Relaxed structures: TaVF

Biaxial strain was applied to TaVF in the (001) plane. Positive strain is tensile. Indices refer to the conventional cell of the ordered crystal (Cm). The atoms and the rest of the lattice relaxed, so that the only stress is the imposed one.

TaVF (Cm), +1% biaxial strain in the (001) plane, relaxed in LDA (GPAW):
{"group": "Cm", "cell": {"a": 4.417, "b": 3.089, "c": 5.784, "beta": 96.41}, "sites": [["F", "2a", 0.3962, 0.5, 0.0526], ["Ta", "2a", 0.3334, 0.5, 0.657], ["V", "2a", 0.2704, 0, 0.2904]]}

TaVF (Cm), +2% biaxial strain in the (001) plane, relaxed in LDA (GPAW):
{"group": "Cm", "cell": {"a": 4.461, "b": 3.12, "c": 5.744, "beta": 96.62}, "sites": [["F", "2a", 0.103, 0, 0.9465], ["Ta", "2a", 0.1673, 0, 0.3447], ["V", "2a", 0.2297, 0.5, 0.7088]]}

TaVF (Cm), +3% biaxial strain in the (001) plane, relaxed in LDA (GPAW):
{"group": "Cm", "cell": {"a": 4.505, "b": 3.15, "c": 5.708, "beta": 96.84}, "sites": [["F", "2a", 0.1017, 0, 0.946], ["Ta", "2a", 0.168, 0, 0.3463], ["V", "2a", 0.2303, 0.5, 0.7077]]}

TaVF (Cm), +3% biaxial strain in the (001) plane, other dimensions held, relaxed in LDA (GPAW):
{"group": "Cm", "cell": {"a": 4.505, "b": 3.15, "c": 5.825, "beta": 96.35}, "sites": [["F", "2a", 0.0994, 0, 0.9434], ["Ta", "2a", 0.1701, 0, 0.349], ["V", "2a", 0.2305, 0.5, 0.7077]]}
